Nb3VCrN5 (R3m)

The starting structure is that of NbN (Fm-3m), with 1/5 of the Nb replaced by V and 1/5 of the Nb replaced by Cr in one ordered arrangement.

PBEsol: plane-wave DFT (our DFT code), gave the structure
HSE06: hybrid DFT (our DFT code), relaxed for itself
PET-OMat-S: machine-learned potential, relaxed for itself

Computing times, on virtual CPUs of a shared AMD EPYC server
Method | k-points | One run
PBEsol (our DFT code) | 11×11×11 | 3 min on 1 CPU
r2SCAN (VASP) | 11×11×11 | not given
r2SCAN-L (VASP) | 11×11×11 | not given
MS-PBEl (VASP) | 11×11×11 | not given
HSE06 (our DFT code) | 10×10×10 | 2.3 min on 16 CPUs
PET-OMat-S | n/a | under 1 s on 1 CPU
PBEsol+DMFT (w2dynamics) | 12×12×12 | not given
One run is the wall time to compute the 10-atom cell from scratch, at fixed geometry with those k-points, plus any analysis of its bands, orbitals and charges, which differs between methods. DMFT's k-points and times are for primitive cells, which can have fewer atoms, and one run covers its bands and all the iterations of its loop.

A machine-learned potential finds that this structure, once disturbed, distorts and gains at least 28 meV per atom. HSE06 tends to make a metal's bands too wide and its moments too large, so a GGA is often nearer to measurement. The density of states is a broadened average over interpolated bands, and can be 20% or more from the value at the Fermi level itself. Bulk Nb3VCrN5 was computed with parallel spins. At its relaxed geometry under PBEsol, the lower of two antiparallel starts ends within 15 meV per magnetic atom, so the true order is left open.

Property | PBEsol | HSE06 | PET-OMat-S
Formation energy (eV/atom) | −1.016 | n/a | −0.842
Spin moment per atom (μB) | 0.18 | 0.44 | n/a
Volume per atom (Å³) | 9.69 | n/a | 10.13
Bulk modulus (GPa) | n/a | n/a | 261
Density of states at E_F (states/eV per atom) | 0.56 | 0.19 | n/a

It has no band gap in PBEsol, and the states at the Fermi level are mainly Nb d and V d. It has none in HSE06 either. With 15×15×15 k-points in place of 11×11×11, PBEsol gives a spin moment per atom of 0.21 μB. Dynamical mean-field theory (PBEsol+DMFT in w2dynamics; U = 5.7 eV and J = 0.7 eV on Cr d; U = 3.1 eV and J = 0.48 eV on Nb d; U = 5.8 eV and J = 0.64 eV on V d; a static U of 6 eV on N p) describes the paramagnet at 600 K. Such results depend on U and J, and some true Mott insulators stay metals. The paramagnet is a bad metal, in which d electrons of Cr scatter too strongly to form quasiparticles, so it has no mass enhancement. It has unscreened d moments of up to 2.0 μB.

At 0 K, PET-OMat-S finds it unstable, with imaginary vibration in a supercell of 40 atoms (down to 207i cm⁻¹).

The crystal is trigonal (R3m). Its primitive cell in fractional coordinates:
a, b, c = 3.032, 3.032, 12.292 Å; α, β, γ = 97.09°, 90°, 120°
N 0.9982 0.9964 0.9946
N 0.4023 0.8046 0.2068
N 0.7949 0.5898 0.3847
N 0.1992 0.3985 0.5977
N 0.6038 0.2076 0.8113
V 0.3026 0.6052 0.9078
Cr 0.0999 0.1997 0.2996
Nb 0.7 0.4 0.1
Nb 0.4977 0.9954 0.4931
Nb 0.9014 0.8029 0.7044